Relaxed structures: Ti3Nb2N5

Biaxial strain was applied to Ti3Nb2N5 in the (10-10) plane. Positive strain is tensile. Indices refer to the conventional cell of the ordered crystal (R-3m). On the cubic axes of the simpler crystal in which Ti and Nb aren't told apart, (10-10) is of the type {211}. The atoms and the rest of the lattice relaxed, so that the only stress is the imposed one.

Ti3Nb2N5 (R-3m), unstable to distortion according to a learned potential, relaxed in PBEsol:
{"group": "R-3m", "cell": {"a": 3.005, "c": 37.517}, "sites": [["N", "3b", 0, 0, 0.5], ["N", "6c", 0, 0, 0.0957], ["N", "6c", 0, 0, 0.301], ["Nb", "6c", 0, 0, 0.2026], ["Ti", "3a", 0, 0, 0], ["Ti", "6c", 0, 0, 0.3978]]}

Ti3Nb2N5 (R-3m), -1.6% biaxial strain in the (10-10) plane, relaxed in PBEsol:
{"group": "C2/m", "cell": {"a": 5.28, "b": 2.957, "c": 12.414, "beta": 97.6}, "sites": [["N", "2d", 0, 0.5, 0.5], ["N", "4i", 0.0926, 0, 0.2874], ["N", "4i", 0.1978, 0.5, 0.0969], ["Nb", "4i", 0.205, 0, 0.6072], ["Ti", "2a", 0, 0, 0], ["Ti", "4i", 0.105, 0.5, 0.8066]]}

Ti3Nb2N5 (R-3m), -0.8% biaxial strain in the (10-10) plane, relaxed in PBEsol:
{"group": "C2/m", "cell": {"a": 5.241, "b": 2.981, "c": 12.52, "beta": 97.76}, "sites": [["N", "2d", 0, 0.5, 0.5], ["N", "4i", 0.0941, 0, 0.2871], ["N", "4i", 0.1984, 0.5, 0.0969], ["Nb", "4i", 0.2037, 0, 0.6076], ["Ti", "2a", 0, 0, 0], ["Ti", "4i", 0.1036, 0.5, 0.8067]]}

Ti3Nb2N5 (R-3m), +0.8% biaxial strain in the (10-10) plane, relaxed in PBEsol:
{"group": "C2/m", "cell": {"a": 5.174, "b": 3.029, "c": 12.73, "beta": 98.02}, "sites": [["N", "2d", 0, 0.5, 0.5], ["N", "4i", 0.0971, 0, 0.287], ["N", "4i", 0.1995, 0.5, 0.0969], ["Nb", "4i", 0.2015, 0, 0.6077], ["Ti", "2a", 0, 0, 0], ["Ti", "4i", 0.1008, 0.5, 0.8067]]}

Ti3Nb2N5 (R-3m), +1.6% biaxial strain in the (10-10) plane, relaxed in PBEsol:
{"group": "C2/m", "cell": {"a": 5.143, "b": 3.053, "c": 12.834, "beta": 98.12}, "sites": [["N", "2d", 0, 0.5, 0.5], ["N", "4i", 0.0985, 0, 0.287], ["N", "4i", 0.2001, 0.5, 0.0969], ["Nb", "4i", 0.2004, 0, 0.6077], ["Ti", "2a", 0, 0, 0], ["Ti", "4i", 0.0996, 0.5, 0.8067]]}

Ti3Nb2N5 (R-3m), +1.6% biaxial strain in the (10-10) plane, other dimensions held, relaxed in PBEsol:
{"group": "C2/m", "cell": {"a": 5.205, "b": 3.053, "c": 12.824, "beta": 97.78}, "sites": [["N", "2d", 0, 0.5, 0.5], ["N", "4i", 0.0975, 0, 0.2873], ["N", "4i", 0.1997, 0.5, 0.0971], ["Nb", "4i", 0.2016, 0, 0.6077], ["Ti", "2a", 0, 0, 0], ["Ti", "4i", 0.1004, 0.5, 0.8064]]}
